Computed properties of Ge2Sn2Si3C (Amm2)

This crystal was built from Ge2Si5C (Amm2; itself made from Si by substitution) by replacing 40% of the Si by Sn in an ordered pattern.

How was it computed?
We optimised the atoms and lattice with plane-wave r2SCAN, keeping the symmetry. For comparison we relaxed it with PBEsol and the machine-learned potential PET-MAD-S 1.6.

Computing times, on virtual CPUs of a shared AMD EPYC server
Method | k-points | One run
r2SCAN | 10×6×6 | 90 s on 1 CPU
PBEsol | 10×6×6 | 61 s on 1 CPU
r2SCAN+SOC | 10×6×6 | 96 s on 2 CPUs
HSE06 | 8×5×5 | 78 s on 4 CPUs
PET-MAD-S 1.6 | n/a | under 1 s on 1 CPU
One run is the wall time to compute the 8-atom cell from scratch, at fixed geometry with those k-points, plus any analysis of its bands, orbitals and charges, which differs between methods.

The formation energy's elemental references include diamond-cubic C. The hardness isn't simulated, but is estimated as 0.151 times the shear modulus, by Teter's empirical rule. In tests on known covalent crystals, that was typically within 20% of the measured hardness, and at times 50% off. It leaves out the hardening of real samples by alloying, dopants and other defects.

Where are the atoms?
The crystal is orthorhombic (Amm2). Its primitive cell in extended XYZ format, in Å:
8
Lattice="3.9077 0 0 0 3.9543 5.5645 0 -3.9543 5.5645" pbc="T T T"
C 0 0 8.468
Sn 1.954 0 7.167
Sn 0 0 2.814
Si 1.954 2.1 5.51
Si 1.954 -2.1 5.51
Si 1.954 0 1.264
Ge 0 2.28 4.109
Ge 0 -2.28 4.109

What is known of its stability?
At 0 K, r2SCAN finds no imaginary vibration at the zone centre. In r2SCAN it is unstable against its elements.

What does the calculation predict?
Formation energy (eV/atom): r2SCAN gives 0.338, PBEsol gives 0.334, PET-MAD-S 1.6 gives 0.332
Volume per atom (Å³): r2SCAN gives 21.50, PBEsol gives 21.30, PET-MAD-S 1.6 gives 21.43
Bulk modulus (GPa): PBEsol gives 77, PET-MAD-S 1.6 gives 75
Vickers hardness estimate (GPa): PBEsol gives 6.9, PET-MAD-S 1.6 gives 6.5

It has no band gap in r2SCAN.